Crystal record: Ba2Ag3P (Pmm2)

Ba2Ag3P was built from Ba2Pd3P (Pmm2) by replacing Pd by Ag.

How was it computed?
We optimised the atoms and lattice with plane-wave r2SCAN in our DFT code, keeping the symmetry. For comparison we relaxed it with PBEsol (our DFT code).

Computing times, on virtual CPUs of a shared AMD EPYC server
Method | k-points | One run
r2SCAN (our DFT code) | 8×8×5 | 2 min on 1 CPU
PBEsol (our DFT code) | 8×8×5 | 79 s on 1 CPU
MS0 (VASP) | 8×8×5 | not given
r2SCAN+rVV10 (VASP) | 8×8×5 | not given
HSE06 (our DFT code) | 7×7×4 | 95 s on 4 CPUs
One run is the wall time to compute the 6-atom cell from scratch, at fixed geometry with those k-points, plus any analysis of its bands, orbitals and charges, which differs between methods.

The formation energy's elemental references include orthorhombic P. The plasma energy is the unscreened one, from the bands' slopes on the Fermi surface, which was sampled on a fine grid of its own, and not on the k-mesh. It is not the plasmon's energy, which is shifted by transitions between bands. Among metals that have been measured, Drude fits to optical data mostly come within 10% of such values for simple and noble metals. They are up to about 40% lower for transition metals and their compounds, and lower still for strongly correlated ones. The mean over directions is a root mean square. The resistivity is only the part that phonons cause in a perfect, ordered crystal, by the Boltzmann equation with harmonic phonons and no thermal expansion. In tests, half of 74 compounds measured 1.1 to 2 times r2SCAN's value, or 1.2 to 2.1 times PBEsol's, in part from their defects. A quarter measured more, carbides often several times as much, and a few about a third less than was computed. The mean over directions is the inverse of the mean conductivity, and is near a polycrystal's value.

What does the calculation predict?
Method | Formation energy (eV/atom) | Volume per atom (Å³) | Resistivity from phonons at 300 K (mean over directions), in μΩ cm | Drude plasma energy (mean over directions), in eV
r2SCAN | −0.520 | 28.18 | 39.8 | 3.18
PBEsol | −0.452 | 26.90 | 33.1 | 3.25

It has no band gap in r2SCAN. It has none in HSE06 either.

What is known of its stability?
At 0 K, r2SCAN finds no imaginary vibration in a supercell of 108 atoms.

Where are the atoms?
The crystal is orthorhombic, Pmm2 (No. 25), with a = 4.530 Å, b = 4.536 Å, c = 8.229 Å. Its sites are P 1d (1/2, 1/2, 0.178); Ag 1c (1/2, 0, 0.665), 1c (1/2, 0, 0.325), 1d (1/2, 1/2, 0.860); Ba 1a (0, 0, 0.022), 1b (0, 1/2, 0.493).